Relaxed structures: Ti2O

In Ti2O, every Ti atom was replaced by V, Zr or Hf. Each began in the structure of Ti2O, and the atoms and the lattice relaxed within its symmetry.

Ti2O (P-3m1), relaxed in N12 (VASP):
{"group": "P-3m1", "cell": {"a": 2.943, "c": 4.747}, "sites": [["O", "1a", 0, 0, 0], ["Ti", "2d", "1/3", "2/3", 0.2634]]}

V2O (P-3m1), relaxed in N12 (VASP):
{"group": "P-3m1", "cell": {"a": 2.669, "c": 4.964}, "sites": [["O", "1a", 0, 0, 0], ["V", "2d", "1/3", "2/3", 0.273]]}

V2O (P-3m1), relaxed in LDA (ABINIT):
{"group": "P-3m1", "cell": {"a": 2.641, "c": 4.928}, "sites": [["O", "1a", 0, 0, 0], ["V", "2d", "1/3", "2/3", 0.2726]]}

Zr2O (P-3m1), relaxed in N12 (VASP):
{"group": "P-3m1", "cell": {"a": 3.266, "c": 5.114}, "sites": [["O", "1a", 0, 0, 0], ["Zr", "2d", "1/3", "2/3", 0.2533]]}

Hf2O (P-3m1), relaxed in N12 (VASP):
{"group": "P-3m1", "cell": {"a": 3.189, "c": 5.068}, "sites": [["Hf", "2d", "1/3", "2/3", 0.2627], ["O", "1a", 0, 0, 0]]}

Hf2O (P-3m1), held on the lattice of Ti2O, relaxed in r2SCAN (VASP):
{"group": "P-3m1", "cell": {"a": 2.957, "c": 4.82}, "sites": [["Hf", "2d", "1/3", "2/3", 0.2688], ["O", "1a", 0, 0, 0]]}

Hf2O (P-3m1), held on the lattice of Ti2O, relaxed in PBEsol (VASP):
{"group": "P-3m1", "cell": {"a": 2.953, "c": 4.729}, "sites": [["Hf", "2d", "1/3", "2/3", 0.2654], ["O", "1a", 0, 0, 0]]}

Hf2O (P-3m1), held on the lattice of Ti2O, relaxed in N12 (VASP):
{"group": "P-3m1", "cell": {"a": 2.943, "c": 4.747}, "sites": [["Hf", "2d", "1/3", "2/3", 0.2659], ["O", "1a", 0, 0, 0]]}

Hf2O (P-3m1), held on the lattice of Ti2O, relaxed in LDA (ABINIT):
{"group": "P-3m1", "cell": {"a": 2.93, "c": 4.664}, "sites": [["Hf", "2d", "1/3", "2/3", 0.2641], ["O", "1a", 0, 0, 0]]}
